Relaxed structures: MoP2

In MoP2, one Mo atom in 12 was replaced by Pt or Au. All runs used one cell of 36 atoms, in which the atoms and the lattice relaxed.

Pt substituting for Mo in MoP2 (Cmc21), 1 in 12, relaxed in r2SCAN:
36
Lattice="-4.7604 -5.6049 -5.0048 4.7604 5.6182 -5.0197 4.7604 -5.6182 5.0197" pbc="T T T"
P 1.587 -0.725 -8.125
P -1.593 -2.257 -6.52
P 1.587 -2.15 -6.517
P 3.145 3.379 -6.521
P -3.174 -4.855 -5.596
P -0.006 -4.88 -5.61
P 3.18 -4.88 -5.61
P 1.587 0.788 -5.609
Mo -0.001 -1.051 -5.011
Mo 3.174 -1.051 -5.011
Mo 4.759 4.549 -5.009
P 0.015 -3.375 -4.045
P 3.159 -3.375 -4.045
P 4.699 2.254 -4.032
P -0.005 -6.387 -3.069
P 3.178 -6.387 -3.069
P 1.587 -0.794 -3.1
P 4.682 -0.823 -3.136
Pt 6.347 1.365 -2.555
Mo 1.587 -4.565 -2.49
Mo -1.584 -4.546 -2.501
Mo 4.757 -4.546 -2.501
Mo 3.143 1.027 -2.504
P 0.006 -7.875 -1.501
P 1.587 -2.257 -1.514
P 4.789 -2.239 -1.501
P 0.025 -4.836 -0.606
P 3.149 -4.836 -0.606
Mo 1.587 -6.656 0.02
Mo 3.175 -1.069 0.01
Mo 6.347 -1.077 0.064
P 1.587 -8.984 0.996
P 3.235 -3.364 0.987
P 6.347 -3.365 0.994
P 3.252 -6.442 1.884
Mo 4.791 -4.591 2.515

Pt substituting for Mo in MoP2 (Cmc21), 1 in 12, relaxed in PBEsol:
36
Lattice="-4.6912 -5.5812 -4.972 4.6912 5.5858 -4.9771 4.6912 -5.5858 4.9771" pbc="T T T"
P 1.564 -0.74 -8.066
P -1.563 -2.288 -6.47
P 1.564 -2.164 -6.453
P 3.095 3.331 -6.464
P -3.127 -4.828 -5.563
P -0.004 -4.848 -5.563
P 3.132 -4.848 -5.563
P 1.564 0.791 -5.564
Mo -0.006 -1.043 -4.98
Mo 3.133 -1.043 -4.98
Mo 4.688 4.522 -4.976
P 0.014 -3.325 -4.008
P 3.114 -3.325 -4.008
P 4.63 2.265 -4.003
P 1.564 -0.803 -3.081
P 4.643 -0.816 -3.113
P -0.007 -6.368 -3.05
P 3.135 -6.368 -3.05
Mo -1.56 -4.525 -2.493
Mo 1.564 -4.545 -2.49
Mo 4.688 -4.525 -2.493
Mo 3.107 1.018 -2.489
Pt 6.255 1.327 -2.51
P -0.001 -7.874 -1.492
P 1.564 -2.274 -1.499
P 4.724 -2.255 -1.487
P 0.03 -4.807 -0.609
P 3.097 -4.807 -0.609
Mo 1.564 -6.637 -0.014
Mo 3.131 -1.064 0.002
Mo 6.255 -1.069 0.06
P 1.564 -8.913 0.979
P 3.189 -3.32 0.974
P 6.255 -3.321 0.998
P 3.176 -6.401 1.864
Mo 4.712 -4.568 2.488

Pt substituting for Mo in MoP2 (Cmc21), 1 in 12, relaxed in HSE06:
36
Lattice="-4.7306 -5.5502 -4.9515 4.7306 5.5762 -4.9806 4.7306 -5.5762 4.9806" pbc="T T T"
P 1.577 -0.716 -8.048
P 1.577 -2.15 -6.459
P 3.126 3.349 -6.459
P -1.59 -2.236 -6.449
P -0.013 -4.83 -5.555
P 3.167 -4.83 -5.555
P 1.577 0.792 -5.563
P -3.154 -4.801 -5.533
Mo 0.004 -1.031 -4.969
Mo 3.15 -1.031 -4.969
Mo 4.73 4.523 -4.968
P 0.018 -3.328 -3.997
P 3.135 -3.328 -3.997
P 4.654 2.252 -3.995
P 1.577 -0.792 -3.073
P 4.644 -0.812 -3.102
P -0.005 -6.33 -3.033
P 3.158 -6.33 -3.033
Pt 6.307 1.317 -2.579
Mo -1.576 -4.509 -2.476
Mo 1.577 -4.527 -2.46
Mo 4.73 -4.509 -2.476
Mo 3.117 1.016 -2.484
P 0.014 -7.812 -1.468
P 1.577 -2.247 -1.49
P 4.759 -2.227 -1.479
P 0.014 -4.788 -0.598
P 3.14 -4.788 -0.598
Mo 1.577 -6.579 0.041
Mo 3.154 -1.053 0.012
Mo 6.307 -1.059 0.06
P 1.577 -8.888 1.008
P 3.23 -3.324 0.985
P 6.307 -3.324 0.994
P 3.24 -6.388 1.879
Mo 4.768 -4.56 2.497

Au substituting for Mo in MoP2 (Cmc21), 1 in 12, relaxed in r2SCAN:
36
Lattice="-4.7412 -5.6595 -5.056 4.7412 5.6354 -5.0292 4.7412 -5.6354 5.0292" pbc="T T T"
P 1.58 -0.751 -8.16
P -1.555 -2.305 -6.579
P 1.58 -2.108 -6.49
P 3.122 3.382 -6.549
P -3.161 -4.91 -5.667
P 0.001 -4.95 -5.63
P 3.16 -4.95 -5.63
P 1.58 0.785 -5.635
Mo -0.007 -1.053 -5.025
Mo 3.168 -1.053 -5.025
Mo 4.738 4.552 -5.026
P 0.011 -3.41 -4.085
P 3.15 -3.41 -4.085
P 4.656 2.264 -4.109
P 4.693 -0.861 -3.181
P -0.013 -6.443 -3.108
P 3.174 -6.443 -3.108
P 1.58 -0.792 -3.111
Mo -1.577 -4.585 -2.531
Mo 1.58 -4.603 -2.542
Mo 4.738 -4.585 -2.531
Mo 3.162 1.018 -2.511
Au 6.322 1.449 -2.51
P -0.025 -7.94 -1.55
P 1.58 -2.275 -1.536
P 4.78 -2.254 -1.52
P 0.073 -4.892 -0.627
P 3.087 -4.892 -0.627
Mo 1.58 -6.758 -0.058
Mo 3.164 -1.083 0.003
Mo 6.322 -1.091 0.085
P 1.58 -9.067 0.949
P 3.246 -3.372 0.92
P 6.322 -3.397 0.995
P 3.209 -6.497 1.848
Mo 4.74 -4.618 2.518

Au substituting for Mo in MoP2 (Cmc21), 1 in 12, relaxed in PBEsol:
36
Lattice="-4.6826 -5.6212 -5.0086 4.6826 5.6019 -4.987 4.6826 -5.6019 4.987" pbc="T T T"
P 1.561 -0.756 -8.092
P -1.537 -2.32 -6.512
P 3.081 3.336 -6.485
P 1.561 -2.125 -6.428
P -3.122 -4.866 -5.612
P -0.002 -4.903 -5.573
P 3.124 -4.903 -5.573
P 1.561 0.79 -5.585
Mo -0.01 -1.041 -4.988
Mo 3.132 -1.041 -4.988
Mo 4.678 4.529 -4.989
P 4.584 2.276 -4.072
P 0.012 -3.35 -4.039
P 3.11 -3.35 -4.039
P -0.013 -6.41 -3.075
P 3.135 -6.41 -3.075
P 1.561 -0.802 -3.087
P 4.649 -0.849 -3.147
Mo -1.557 -4.553 -2.513
Mo 1.561 -4.571 -2.527
Mo 4.679 -4.553 -2.513
Mo 3.121 1.01 -2.493
Au 6.243 1.397 -2.499
P -0.024 -7.922 -1.525
P 1.561 -2.291 -1.514
P 4.723 -2.266 -1.498
P 0.065 -4.851 -0.625
P 3.057 -4.851 -0.625
Mo 1.561 -6.711 -0.062
Mo 3.126 -1.073 -0.002
Mo 6.243 -1.079 0.078
P 3.221 -3.325 0.915
P 1.561 -8.976 0.95
P 6.243 -3.347 0.998
P 3.155 -6.451 1.84
Mo 4.683 -4.592 2.494

Au substituting for Mo in MoP2 (Cmc21), 1 in 12, relaxed in HSE06:
36
Lattice="-4.696 -5.6182 -5.0199 4.696 5.5932 -4.9919 4.696 -5.5932 4.9919" pbc="T T T"
P 1.565 -0.751 -8.096
P -1.533 -2.3 -6.529
P 3.089 3.349 -6.494
P 1.565 -2.11 -6.43
P -3.131 -4.872 -5.629
P 0.005 -4.913 -5.584
P 3.126 -4.913 -5.584
P 1.565 0.784 -5.596
Mo -0.008 -1.036 -4.989
Mo 3.139 -1.036 -4.989
Mo 4.694 4.526 -4.99
P 0.012 -3.369 -4.052
P 3.119 -3.369 -4.052
P 4.615 2.256 -4.083
P 4.657 -0.858 -3.163
P -0.017 -6.397 -3.085
P 3.147 -6.397 -3.085
P 1.565 -0.785 -3.092
Mo -1.562 -4.553 -2.514
Mo 1.565 -4.571 -2.527
Mo 4.692 -4.553 -2.514
Mo 3.145 1.005 -2.494
Au 6.261 1.418 -2.505
P -0.033 -7.894 -1.537
P 1.565 -2.265 -1.524
P 4.738 -2.244 -1.502
P 0.078 -4.855 -0.627
P 3.053 -4.855 -0.627
Mo 1.565 -6.71 -0.068
Mo 3.132 -1.068 0.002
Mo 6.261 -1.079 0.091
P 1.565 -8.993 0.94
P 3.212 -3.337 0.909
P 6.261 -3.366 0.995
P 3.17 -6.451 1.829
Mo 4.682 -4.588 2.498
